Relaxed structures from a DFT study of a vacancy on O's site in HfO2 (P21/c); threefold O site, neutral

They can include metastable forms, forms that only their symmetry keeps from distorting, and reference structures, such as a clean host or a free molecule. Many lattices were held, and may come from another functional.

A supercell with the defect (24 Hf and 47 O atoms), relaxed in r2SCAN:
71
Lattice="5.95 -5.1583 -5.2013 5.95 5.1583 -5.2013 9.3195 0 5.1823" pbc="T T T"
Hf 12.795 0.211 -8.881
O 11.283 1.329 -7.895
O 11.715 -1.34 -7.688
O 8.447 0.862 -6.983
Hf 10.158 -0.227 -6.708
Hf 15.226 -0.197 -6.728
Hf 7.265 -2.798 -6.276
Hf 7.271 2.365 -6.275
O 8.984 -1.726 -6.005
O 14.053 -1.68 -6.006
O 8.98 3.448 -5.997
O 10.799 1.253 -5.319
O 15.884 1.25 -5.325
O 6.201 -1.25 -5.083
O 11.281 -1.259 -5.086
O 16.38 -1.254 -5.088
O 6.195 3.898 -5.09
O 13.129 1.675 -4.46
O 7.989 -3.43 -4.369
O 8.001 1.736 -4.377
Hf 9.715 -2.367 -4.108
Hf 14.814 -2.361 -4.128
Hf 9.727 2.807 -4.12
Hf 14.822 2.788 -4.137
Hf 6.841 0.217 -3.68
Hf 11.93 0.211 -3.697
Hf 17.025 0.211 -3.691
O 13.64 -0.872 -3.406
O 18.742 -0.858 -3.418
O 8.567 -0.839 -3.423
O 8.549 4.326 -3.386
O 10.361 -3.83 -2.711
O 5.273 1.323 -2.708
O 10.367 1.328 -2.723
O 15.457 1.328 -2.727
O 5.776 -1.334 -2.486
O 10.864 -1.329 -2.492
O 15.949 -1.329 -2.495
O 10.842 3.833 -2.491
O 12.672 -4.294 -1.808
O 2.487 0.858 -1.779
O 7.577 0.856 -1.783
O 12.677 0.883 -1.822
Hf 4.213 -0.222 -1.512
Hf 9.297 -0.212 -1.528
Hf 14.381 -0.213 -1.531
Hf 6.443 -2.839 -1.116
Hf 11.504 -2.796 -1.089
Hf 6.405 2.362 -1.08
Hf 11.495 2.37 -1.089
O 8.151 -1.766 -0.86
O 13.21 -1.705 -0.808
O 13.206 3.45 -0.815
O 15.007 -3.903 -0.133
O 15.024 1.247 -0.125
O 4.838 1.253 -0.107
O 9.931 1.253 -0.123
O 5.337 -1.246 0.113
O 10.426 -1.249 0.105
O 12.243 -3.443 0.8
O 7.152 1.713 0.799
O 12.24 1.712 0.793
Hf 13.962 -2.363 1.069
Hf 13.956 2.793 1.067
Hf 5.978 0.215 1.511
Hf 11.074 0.214 1.513
O 7.688 -0.881 1.772
O 12.785 -0.869 1.787
O 9.505 1.328 2.475
O 9.999 -1.33 2.699
Hf 8.434 -0.219 3.669

A supercell with the defect (48 Hf and 95 O atoms), relaxed in r2SCAN:
143
Lattice="-4.2297 10.3166 -5.1886 -4.2297 -10.3166 -5.1886 -6.8102 0 10.3962" pbc="T T T"
Hf -7.566 0.214 -8.863
O -9.076 1.329 -7.878
O -8.648 -1.342 -7.671
O -6.833 -4.294 -6.972
Hf -10.201 -0.225 -6.695
Hf -8.006 -2.796 -6.263
Hf -7.966 2.318 -6.299
O -6.305 -1.684 -5.989
O -6.261 3.389 -6.042
O -4.491 -9.058 -5.306
O -4.483 -3.905 -5.298
O -9.556 1.246 -5.304
O -4.483 1.249 -5.307
O -4.475 6.402 -5.298
O -9.08 -1.261 -5.068
O -7.263 -3.439 -4.378
O -7.235 1.678 -4.435
O -7.268 6.881 -4.369
Hf -5.538 -7.521 -4.109
Hf -10.64 -2.37 -4.097
Hf -5.547 -2.361 -4.104
Hf -5.54 2.787 -4.117
Hf -5.547 7.95 -4.108
Hf -8.427 -4.945 -3.664
Hf -3.343 -4.942 -3.671
Hf -8.43 0.208 -3.677
Hf -3.343 0.211 -3.674
Hf -8.435 5.369 -3.67
Hf -3.343 5.375 -3.673
O -6.709 -6.016 -3.4
O -11.805 -0.861 -3.391
O -6.72 -0.868 -3.389
O -6.718 4.284 -3.414
O -9.996 -3.831 -2.692
O -4.906 -3.827 -2.699
O -9.993 1.326 -2.703
O -4.908 1.33 -2.706
O -4.911 6.48 -2.702
O -4.407 -6.494 -2.483
O -9.502 -1.331 -2.473
O -4.415 -1.327 -2.478
O -9.503 3.827 -2.474
O -4.41 3.828 -2.483
O -7.691 -4.3 -1.775
O -2.613 -4.316 -1.77
O -12.788 0.856 -1.766
O -7.687 0.874 -1.796
O -2.61 0.854 -1.78
O -7.696 6.009 -1.777
Hf -5.968 -5.381 -1.507
Hf -11.066 -0.213 -1.504
Hf -5.979 -0.214 -1.509
Hf -5.977 4.939 -1.513
Hf -8.86 -2.796 -1.066
Hf -3.774 -2.795 -1.073
Hf -8.864 2.364 -1.07
Hf -3.769 2.365 -1.075
Hf -8.863 7.517 -1.071
O -7.146 -6.88 -0.804
O -12.239 -1.712 -0.784
O -7.149 -1.713 -0.795
O -2.055 -1.727 -0.814
O -7.145 3.437 -0.801
O -2.053 3.441 -0.807
O -7.144 8.591 -0.805
O -10.432 -3.902 -0.092
O -5.34 -3.906 -0.103
O -10.429 1.251 -0.097
O -5.332 1.251 -0.103
O -10.43 6.407 -0.096
O -5.339 6.403 -0.103
O -9.933 -6.406 0.123
O -4.844 -6.407 0.117
O -9.934 -1.247 0.126
O -4.842 -1.25 0.118
O -9.936 3.907 0.125
O -4.841 3.907 0.116
O -8.123 -8.598 0.819
O -13.221 -3.423 0.838
O -8.125 -3.437 0.824
O -13.23 1.731 0.846
O -8.123 1.716 0.817
O -3.028 1.725 0.82
O -8.128 6.877 0.821
Hf -6.401 -7.52 1.08
Hf -11.501 -2.354 1.103
Hf -6.406 -2.364 1.09
Hf -11.504 2.794 1.101
Hf -6.407 2.795 1.088
Hf -9.292 -4.941 1.531
Hf -9.293 0.215 1.531
Hf -4.197 0.216 1.522
Hf -9.294 5.371 1.53
O -7.576 -6.019 1.797
O -7.576 -0.86 1.8
O -12.671 -0.828 1.826
O -2.475 -0.848 1.783
O -12.654 4.32 1.788
O -7.575 4.3 1.797
O -10.86 -3.825 2.503
O -5.77 -3.831 2.496
O -10.858 1.33 2.502
O -5.764 1.328 2.495
O -10.86 6.487 2.503
O -10.365 -6.488 2.72
O -10.38 -1.324 2.722
O -5.27 -1.33 2.714
O -10.361 3.828 2.721
O -5.272 3.828 2.714
O -10.362 8.987 2.718
O -8.562 -4.303 3.425
O -8.554 0.858 3.419
O -3.455 0.859 3.41
O -8.557 6.017 3.423
Hf -11.927 -5.369 3.691
Hf -6.843 -5.377 3.688
Hf -11.949 -0.196 3.688
Hf -6.836 -0.217 3.686
Hf -11.927 4.944 3.688
Hf -6.838 4.945 3.687
Hf -9.728 -7.953 4.125
Hf -9.729 -2.787 4.13
Hf -9.721 2.363 4.124
Hf -4.63 2.362 4.12
Hf -9.724 7.526 4.129
O -8.006 -6.888 4.394
O -8.006 -1.722 4.392
O -8.005 3.436 4.392
O -6.198 1.25 5.091
O -10.79 -6.403 5.315
O -10.795 -1.253 5.326
O -5.702 -1.25 5.31
O -10.797 3.907 5.318
O -10.798 9.058 5.313
O -8.994 -3.427 6.024
O -8.993 1.726 6.018
Hf -7.268 -2.364 6.283
Hf -7.269 2.795 6.282
Hf -5.062 0.215 6.717
O -8.431 -0.852 6.988
O -8.434 4.305 6.988
O -6.628 1.329 7.687
Hf -7.699 -0.215 8.881

A supercell with the defect (24 Hf and 47 O atoms), relaxed in HSE06:
71
Lattice="5.9533 -5.1465 -5.1997 5.9533 5.1465 -5.1997 9.3196 0 5.1751" pbc="T T T"
Hf 12.799 0.21 -8.884
O 11.292 1.324 -7.902
O 11.709 -1.336 -7.691
O 8.458 0.873 -7
Hf 10.159 -0.227 -6.714
Hf 15.227 -0.197 -6.735
Hf 7.268 -2.792 -6.278
Hf 7.274 2.359 -6.277
O 8.977 -1.709 -5.996
O 14.048 -1.665 -5.999
O 8.972 3.453 -5.987
O 15.895 1.249 -5.334
O 10.809 1.252 -5.326
O 11.275 -1.258 -5.09
O 16.375 -1.253 -5.094
O 6.194 -1.249 -5.086
O 6.188 3.887 -5.092
O 13.142 1.654 -4.482
O 7.998 -3.436 -4.387
O 8.01 1.719 -4.397
Hf 9.713 -2.363 -4.115
Hf 14.815 -2.356 -4.137
Hf 9.726 2.8 -4.127
Hf 14.822 2.78 -4.147
Hf 6.842 0.216 -3.683
Hf 11.934 0.21 -3.703
Hf 17.029 0.21 -3.698
O 8.558 -0.851 -3.415
O 13.632 -0.885 -3.4
O 18.735 -0.87 -3.415
O 8.542 4.305 -3.379
O 10.369 -3.824 -2.72
O 5.28 1.318 -2.714
O 10.376 1.323 -2.732
O 15.467 1.323 -2.737
O 5.768 -1.33 -2.49
O 10.857 -1.325 -2.498
O 15.943 -1.324 -2.503
O 10.835 3.826 -2.497
O 12.681 -4.272 -1.829
O 2.495 0.868 -1.798
O 7.585 0.868 -1.804
O 12.687 0.894 -1.845
Hf 4.211 -0.222 -1.519
Hf 9.295 -0.212 -1.537
Hf 14.38 -0.213 -1.542
Hf 6.446 -2.835 -1.123
Hf 11.506 -2.79 -1.096
Hf 6.406 2.357 -1.085
Hf 11.497 2.364 -1.097
O 8.141 -1.747 -0.852
O 13.201 -1.688 -0.804
O 13.198 3.455 -0.811
O 15.015 -3.894 -0.146
O 15.033 1.246 -0.138
O 4.844 1.252 -0.115
O 9.938 1.251 -0.134
O 5.326 -1.244 0.108
O 10.418 -1.248 0.098
O 12.251 -3.448 0.776
O 7.159 1.695 0.777
O 12.249 1.694 0.769
Hf 13.96 -2.358 1.055
Hf 13.953 2.786 1.054
Hf 5.977 0.214 1.504
Hf 11.075 0.213 1.504
O 7.677 -0.893 1.777
O 12.776 -0.881 1.789
O 9.511 1.323 2.463
O 9.989 -1.326 2.689
Hf 8.429 -0.219 3.656

A supercell with the defect (24 Hf and 47 O atoms), relaxed in PBEsol:
71
Lattice="5.9388 -5.1564 -5.1834 5.9388 5.1564 -5.1834 9.2859 0 5.1461" pbc="T T T"
Hf 12.756 0.213 -8.862
O 11.25 1.331 -7.869
O 11.695 -1.343 -7.68
O 8.421 0.842 -6.948
Hf 10.143 -0.231 -6.694
Hf 15.199 -0.205 -6.718
Hf 7.243 -2.802 -6.258
Hf 7.249 2.357 -6.258
O 8.971 -1.743 -6.008
O 14.022 -1.694 -6.015
O 8.966 3.429 -6
O 15.834 1.245 -5.313
O 10.763 1.252 -5.303
O 11.257 -1.259 -5.09
O 16.342 -1.251 -5.1
O 6.192 -1.248 -5.08
O 6.186 3.899 -5.088
O 13.081 1.703 -4.435
O 7.97 1.754 -4.354
O 7.958 -3.412 -4.345
Hf 9.692 -2.362 -4.106
Hf 14.779 -2.355 -4.133
Hf 9.704 2.812 -4.118
Hf 14.789 2.792 -4.14
Hf 6.817 0.221 -3.674
Hf 11.893 0.216 -3.702
Hf 16.972 0.215 -3.697
O 13.612 -0.851 -3.43
O 8.551 -0.821 -3.439
O 18.698 -0.839 -3.447
O 8.531 4.342 -3.398
O 10.325 -3.828 -2.706
O 5.251 1.325 -2.697
O 10.331 1.329 -2.719
O 15.407 1.33 -2.727
O 5.765 -1.335 -2.493
O 10.839 -1.332 -2.509
O 15.909 -1.332 -2.517
O 10.816 3.829 -2.506
O 12.624 -4.313 -1.803
O 2.471 0.839 -1.763
O 7.546 0.836 -1.771
O 12.63 0.86 -1.816
Hf 4.204 -0.226 -1.517
Hf 9.275 -0.218 -1.539
Hf 14.343 -0.22 -1.547
Hf 6.417 -2.837 -1.117
Hf 11.463 -2.801 -1.102
Hf 6.378 2.355 -1.087
Hf 11.455 2.361 -1.103
O 8.14 -1.79 -0.891
O 13.175 3.428 -0.851
O 13.178 -1.726 -0.843
O 14.953 -3.906 -0.147
O 4.814 1.249 -0.107
O 9.893 1.249 -0.131
O 14.972 1.243 -0.139
O 5.326 -1.246 0.09
O 10.4 -1.246 0.077
O 12.193 -3.423 0.792
O 7.119 1.731 0.798
O 12.192 1.73 0.785
Hf 13.923 -2.358 1.041
Hf 13.916 2.797 1.038
Hf 5.951 0.221 1.492
Hf 11.031 0.219 1.487
O 7.671 -0.86 1.73
O 12.751 -0.851 1.74
O 9.465 1.33 2.456
O 9.97 -1.333 2.659
Hf 8.408 -0.224 3.633
